Relaxed structures: HfTi2GeO8

In HfTi2GeO8, a fraction x of the Ge atoms was replaced by Si. Every composition used one cell of 24 atoms with 2 of these sites, and the atoms and the lattice relaxed.

Hf2Ti4SiGeO16 (Immm), relaxed in PBEsol (VASP):
{"group": "Immm", "cell": {"a": 6.422, "b": 6.51, "c": 11.942}, "sites": [["Ge", "2a", 0, 0, 0], ["Hf", "4i", 0, 0, 0.2532], ["O", "4g", 0, 0.2995, 0], ["O", "4h", 0, 0.2947, 0.5], ["O", "8l", 0, 0.3136, 0.2489], ["O", "8m", 0.1909, 0, 0.3915], ["O", "8m", 0.1975, 0, 0.1166], ["Si", "2c", 0, 0, 0.5], ["Ti", "4j", 0, 0.5, 0.1207], ["Ti", "4j", 0, 0.5, 0.3798]]}

HfTi2SiO8 (Cmmm), relaxed in r2SCAN (VASP):
{"group": "Cmmm", "cell": {"a": 6.362, "b": 6.48, "c": 5.946}, "sites": [["Hf", "2a", 0, 0, 0], ["O", "4i", 0, 0.3139, 0], ["O", "4j", 0, 0.292, 0.5], ["O", "8o", 0.1907, 0, 0.2816], ["Si", "2d", 0, 0, 0.5], ["Ti", "4l", 0, 0.5, 0.2614]]}

HfTi2SiO8 (Cmmm), relaxed in PBEsol (VASP):
{"group": "Cmmm", "cell": {"a": 6.36, "b": 6.476, "c": 5.931}, "sites": [["Hf", "2a", 0, 0, 0], ["O", "4i", 0, 0.3139, 0], ["O", "4j", 0, 0.2926, 0.5], ["O", "8o", 0.1914, 0, 0.2812], ["Si", "2d", 0, 0, 0.5], ["Ti", "4l", 0, 0.5, 0.261]]}
